Trigonal Nb2Pt2Se5Te3 from first principles

This crystal was built from Ta2Pt2Se5Te3 (P3m1; itself made from PtSe2 by substitution) by replacing Ta by Nb.

rVV10: plane-wave DFT (our DFT code), gave the structure
HSE06: hybrid DFT (VASP), at the rVV10 geometry
r2SCAN+rVV10: meta-GGA DFT (our DFT code), relaxed for itself

Computing times, on virtual CPUs of a shared AMD EPYC server
Method | k-points | One run
rVV10 (our DFT code) | 10×10×1 | 48 s on 1 CPU
r2SCAN+rVV10 (our DFT code) | 10×10×1 | 58 s on 1 CPU
OFR2 (VASP) | 10×10×1 | not given
HSE06 (VASP) | 10×10×1 | not given
PBEsol+DMFT (w2dynamics) | 10×10×2 | not given
One run is the wall time to compute the 12-atom cell from scratch, at fixed geometry with those k-points, plus any analysis of its bands, orbitals and charges, which differs between methods. HSE06 (VASP) takes its exact exchange from every second k-point along each axis. DMFT's k-points and times are for primitive cells, which can have fewer atoms, and one run covers its bands and all the iterations of its loop.

HSE06 tends to make a metal's bands too wide and its moments too large, so a GGA is often nearer to measurement. The density of states is a broadened average over interpolated bands, and can be 20% or more from the value at the Fermi level itself. The geometry comes from the rVV10 functional, which tends to make lattice constants too large, by up to about 3%.

Property | rVV10 | HSE06 | r2SCAN+rVV10
Formation energy (eV/atom) | −0.417 | n/a | −0.550
Volume per atom (Å³) | 24.68 | n/a | 24.03
Bulk modulus (GPa) | 41 | n/a | 39
Density of states within 0.4 eV of E_F (states/eV per atom) | 0.50 | 0.33 | 0.41
Shear modulus (GPa) | 23 | n/a | 24
Highest phonon at Γ (cm⁻¹) | 251 | n/a | 277

It has no band gap in rVV10. It has none in HSE06 either. Dynamical mean-field theory (PBEsol+DMFT in w2dynamics; U = 3 eV and J = 0.48 eV on Nb d; a static U of 3 eV on Se p and 2 eV on Te p) describes the paramagnet at 600 K. Such results depend on U and J, and some true Mott insulators stay metals. The paramagnet is a Fermi liquid. It has a mass enhancement of 1.2 and no large unscreened d moment.

At 0 K, rVV10 finds no imaginary vibration at the zone centre.

The crystal is trigonal (P3m1). Its primitive cell in extended XYZ format, in Å:
12
Lattice="3.7742 0 0 -1.8871 3.2686 0 0 0 24.0071" pbc="T T T"
Se 1.887 1.09 4.657
Se 1.887 1.09 10.099
Se 0 2.179 7.347
Se 0 2.179 13.246
Se 1.887 1.09 22.798
Te 0 2.179 1.719
Te 1.887 1.09 16.272
Te 0 2.179 19.935
Nb 0 0 11.676
Nb 0 0 18.112
Pt 0 0 0.179
Pt 0 0 5.999